Sc2In3Ga3N8 (P3m1)

The starting structure is that of InN (P6_3mc), with 1/4 of the In replaced by Sc and 3/8 of the In replaced by Ga in one ordered arrangement.

How was it computed?
r2SCAN: meta-GGA DFT (our DFT code), gave the structure
HSE06: hybrid DFT (our DFT code), at the r2SCAN geometry

Computing times, on virtual CPUs of a shared AMD EPYC server
Method | k-points | One run
r2SCAN (our DFT code) | 9×9×1 | 46 s on 1 CPU
SCAN (GPAW) | 9×9×1 | not given
TASK (VASP) | 9×9×1 | not given
HSE06 (our DFT code) | 5×5×1 | 80 s on 1 CPU
DSH (VASP) | 5×5×1 | not given
One run is the wall time to compute the 16-atom cell from scratch, at fixed geometry with those k-points, plus any analysis of its bands, orbitals and charges, which differs between methods. One run of DSH (VASP) leaves out the run for its permittivity.

For the thermal conductivity, force constants were fitted to randomly displaced supercells, with k-meshes of their own, for the phonons' Boltzmann equation with three-phonon, four-phonon and isotope scattering. The crystal is perfect, ordered and at its 0 K volume, and conduction and scattering by electrons are left out. With r2SCAN or PBEsol, half of about 90 measured crystals came within a fifth and nine in ten within a factor of 2, not counting the softest and most anharmonic, for which no value is given. A random alloy can conduct several times less than an ordered one, and tens of times less if its masses differ widely. A learned potential lacks long-range dipole forces, and is typically 10 to 25% from DFT.

What does the calculation predict?
Property | Method and value
Band gap (eV) | r2SCAN gives 0.92, HSE06 gives 1.58
Formation energy (eV/atom) | r2SCAN gives −0.691
Volume per atom (Å³) | r2SCAN gives 13.70
Mean lattice thermal conductivity at 300 K (W/(m K)) | r2SCAN gives 38.6

In r2SCAN the gap is direct; the valence edge is mainly N p. The tight-binding model GFN1-xTB has no result, as it failed a test of convergence.

What is known of its stability?
At 0 K, r2SCAN finds no imaginary vibration at the zone centre.

Where are the atoms?
The crystal is trigonal (P3m1). Its primitive cell in extended XYZ format, in Å:
16
Lattice="3.4001 0 0 -1.7 2.9445 0 0 0 21.8946" pbc="T T T"
N 0 0 4.688
N 1.7 0.982 2.194
N 0 0 10.601
N 1.7 0.982 7.621
N 0 0 15.597
N 1.7 0.982 13.115
N 0 0 21.093
N 1.7 0.982 18.311
Sc 0 0 18.996
Sc 1.7 0.982 16.22
Ga 0 0 2.755
Ga 0 0 13.671
Ga 1.7 0.982 11.164
In 1.7 0.982 0.004
In 0 0 8.411
In 1.7 0.982 5.46